Relaxed structures: CdHgZn3S5

One point defect at a time was put into CdHgZn3S5: Zn vacancy (site 1 of 3); Zn vacancy (site 2 of 3). The perfect cell has 30 atoms. Its lattice was held, and the atoms relaxed.

CdHgZn3S5 (Cm), relaxed in PBEsol (VASP):
{"group": "Cm", "cell": {"a": 6.776, "b": 3.912, "c": 16.364, "beta": 97.93}, "sites": [["Cd", "2a", 0.2667, 0, 0.7997], ["Hg", "2a", 0.2361, 0.5, 0.2078], ["S", "2a", 0.0171, 0.5, 0.5501], ["S", "2a", 0.047, 0, 0.1405], ["S", "2a", 0.2869, 0.5, 0.3624], ["S", "2a", 0.3179, 0, 0.9546], ["S", "2a", 0.4123, 0.5, 0.7363], ["Zn", "2a", 0.3653, 0.5, 0.5939], ["Zn", "2a", 0.4682, 0, 0.4066], ["Zn", "2a", 0.4991, 0.5, 0.9982]]}

A neutral Zn vacancy (site 1 of 3) in CdHgZn3S5 (Cm), 30-atom cell, spin-polarized, relaxed in PBEsol (VASP):
29
Lattice="-5.8678 -3.3878 0 -5.8678 3.3878 0 1.9559 -1.1293 -16.2075" pbc="T T T"
S -5.854 -1.121 -13.946
S -1.969 -1.121 -13.914
S -3.912 2.242 -13.946
Hg -5.859 -3.383 -12.82
Hg -7.824 -0.01 -12.82
Hg -3.92 0.004 -12.747
S -5.868 -3.386 -10.33
S -7.825 -0.001 -10.33
S -3.914 0.001 -10.274
Zn -3.913 -2.278 -9.514
Zn -7.808 -2.248 -9.514
Zn -5.888 1.141 -9.515
S -3.909 -2.324 -7.241
S -7.765 -2.228 -7.241
S -5.923 1.161 -7.243
Zn -7.82 -0.002 -6.585
Zn 0.004 -0.002 -6.585
S -3.908 -0.002 -4.561
S -7.819 -0.002 -4.239
S 0.004 -0.003 -4.239
Cd -5.752 -1.067 -3.325
Cd -2.065 -1.066 -3.323
Cd -3.908 2.127 -3.325
S -5.862 -1.123 -0.769
S -1.973 -1.119 -0.768
S -3.914 2.25 -0.769
Zn -7.826 0.004 -0.075
Zn -0.005 0 -0.075
Zn -3.92 0.004 -0.031

A neutral Zn vacancy (site 2 of 3) in CdHgZn3S5 (Cm), 30-atom cell, spin-polarized, relaxed in PBEsol (VASP):
29
Lattice="-5.8678 -3.3878 0 -5.8678 3.3878 0 1.9559 -1.1293 -16.2075" pbc="T T T"
S -5.864 -1.111 -13.911
S -1.934 -1.142 -13.912
S -3.926 2.246 -13.911
Hg -5.863 -3.368 -12.72
Hg -7.839 -0.014 -12.72
Hg -3.887 -0.015 -12.722
S -5.868 -3.354 -10.3
S -7.853 -0.017 -10.3
S -3.88 -0.018 -10.302
Zn -7.824 -2.257 -9.656
Zn -3.913 -2.259 -9.656
S -3.913 -2.257 -7.301
S -5.871 1.131 -7.347
S -1.958 1.13 -7.301
Zn -7.785 0.023 -6.655
Zn -3.956 0.026 -6.654
Zn 0 -0.045 -6.655
S -5.867 -3.386 -4.3
S -7.825 -0.002 -4.3
S -3.912 0 -4.3
Cd -5.868 -1.125 -3.272
Cd -1.952 -1.131 -3.278
Cd -3.916 2.256 -3.272
S -9.781 -1.127 -0.741
S -5.87 -1.129 -0.741
S -1.959 -1.127 -0.747
Zn -7.825 0.003 -0.017
Zn -3.914 0.001 -0.018
Zn -0.003 0 -0.017
